Monoclinic CrAgTe4 from first principles

This crystal was modelled from CrAuTe4 (P2/m) by replacing Au by Ag.

We optimised the atoms and lattice with plane-wave PBEsol in our DFT code, keeping the symmetry. We then ran the hybrid HSE06 (our DFT code) and r2SCAN (VASP) on the result. For comparison we relaxed it with the machine-learned potential MACE-MPA-0.

Computing times, on virtual CPUs of a shared AMD EPYC server
Method | k-points | One run
PBEsol (our DFT code) | 8×6×2 | 2 min on 2 CPUs
r2SCAN (VASP) | 8×6×2 | not given
HSE06 (our DFT code) | 8×6×2 | 2.5 min on 16 CPUs
MACE-MPA-0 | n/a | under 1 s on 1 CPU
PBEsol+DMFT (w2dynamics) | 8×6×6 | not given
One run is the wall time to compute the 12-atom cell from scratch, at fixed geometry with those k-points, plus any analysis of its bands, orbitals and charges, which differs between methods. DMFT's k-points and times are for primitive cells, which can have fewer atoms, and one run covers its bands and all the iterations of its loop.

HSE06 tends to make a metal's bands too wide and its moments too large, so a GGA is often nearer to measurement. The density of states is a broadened average over interpolated bands, and can be 20% or more from the value at the Fermi level itself. Bulk CrAgTe4 was computed with one antiparallel order, which can lower its symmetry. At its relaxed geometry under PBEsol, the parallel order ends about 15 meV per magnetic atom higher, and no other order was tried.

The crystal is monoclinic (P2/m). Its 12-atom cell in extended XYZ format, in Å:
12
Lattice="0 -4.0367 0 -5.3715 0 -0.0145 0.2394 0 -14.4555" pbc="T T T"
Cr 0.18 -2.018 -10.842
Cr 0.06 -2.018 -3.614
Te -3.633 0 -11.753
Te -1.379 0 -9.944
Te -3.949 -2.018 -8.526
Te -1.064 -2.018 -13.172
Te -3.753 0 -4.526
Te -1.499 0 -2.717
Te -4.068 -2.018 -1.298
Te -1.184 -2.018 -5.944
Ag 0 0 0
Ag 0.12 0 -7.228

Property | Method and value
Formation energy (eV/atom) | PBEsol gives −0.060, MACE-MPA-0 gives −0.116
Volume per atom (Å³) | PBEsol gives 26.12, MACE-MPA-0 gives 28.81
Bulk modulus (GPa) | MACE-MPA-0 gives 25
Density of states within 0.4 eV of E_F (states/eV per atom) | PBEsol gives 0.44, HSE06 gives 0.27, r2SCAN gives 0.36

It has no band gap in PBEsol, and the states at the Fermi level are mainly Te p and Cr d. It has none in HSE06 either. Dynamical mean-field theory (PBEsol+DMFT in w2dynamics; U = 4.5 eV and J = 0.7 eV on Cr d; a static U of 2 eV on Te p) describes the paramagnet at 600 K. Such results depend on U and J, and some true Mott insulators stay metals. The paramagnet is a bad metal, in which d electrons of Cr scatter too strongly to form quasiparticles, so it has no mass enhancement. It has unscreened d moments of up to 3.2 μB.

At 0 K, MACE-MPA-0 finds no imaginary vibration in a supercell of 48 atoms.